Relaxed structures: NbVGa6

One point defect at a time was put into NbVGa6: Ga vacancy (next to 8 Ga, 2 Nb and 2 V); Ga vacancy (next to 8 Ga, 3 Nb and 1 V). The perfect cell has 24 atoms. Its lattice was held, and the atoms relaxed.

A neutral Ga vacancy (next to 8 Ga, 2 Nb and 2 V) in NbVGa6 (C2/m), 24-atom cell, relaxed in PBEsol (GPAW):
23
Lattice="4.6741 -5.6113 0.192 -4.6741 -5.6113 -0.192 3.2715 0 -6.7252" pbc="T T T"
V 3.249 -7.527 -6.693
V 3.249 -3.696 -6.693
Ga 0.524 -7.46 -5.997
Ga 0.524 -3.763 -5.997
Ga 5.113 -5.611 -5.9
Ga 2.473 -9.387 -5.107
Ga 2.486 -5.611 -5.114
Ga 2.473 -1.836 -5.107
Ga -0.229 -5.611 -4.205
Ga 4.381 -7.476 -4.123
Ga 4.381 -3.747 -4.123
Nb -3.028 -5.611 -3.534
Nb 1.665 -7.52 -3.398
Nb 1.665 -3.703 -3.398
Ga -1.027 -7.46 -2.55
Ga -1.027 -3.762 -2.55
Ga 3.471 -5.611 -2.412
Ga 0.79 -9.349 -1.62
Ga 0.79 -1.873 -1.62
Ga -1.785 -5.611 -0.935
Ga 2.651 -7.442 -0.772
Ga 2.651 -3.781 -0.772
V 4.662 -5.611 0.178

A neutral Ga vacancy (next to 8 Ga, 3 Nb and 1 V) in NbVGa6 (C2/m), 24-atom cell, relaxed in PBEsol (GPAW):
23
Lattice="4.6741 -5.6113 0.192 -4.6741 -5.6113 -0.192 3.2715 0 -6.7252" pbc="T T T"
V -1.383 -5.611 -6.852
Ga 0.526 -7.579 -6.016
Ga 0.526 -3.643 -6.016
Ga 5.196 -5.611 -5.793
Ga 2.485 -9.33 -5.126
Ga 2.485 -1.892 -5.126
Ga 2.546 -5.611 -4.971
Ga -0.27 -5.611 -4.353
Ga 4.321 -7.381 -3.999
Ga 4.321 -3.842 -3.999
Nb -2.975 -5.611 -3.589
Nb 1.585 -7.542 -3.372
Nb 1.585 -3.681 -3.372
Ga -1.12 -7.457 -2.581
Ga -1.12 -3.765 -2.581
Ga 0.703 -9.445 -1.651
Ga 0.918 -5.611 -1.654
Ga 0.703 -1.778 -1.651
Ga 2.792 -7.349 -0.856
Ga -1.905 -5.611 -0.859
Ga 2.792 -3.874 -0.856
V -0.002 -7.458 -0.02
V -0.002 -3.765 -0.02
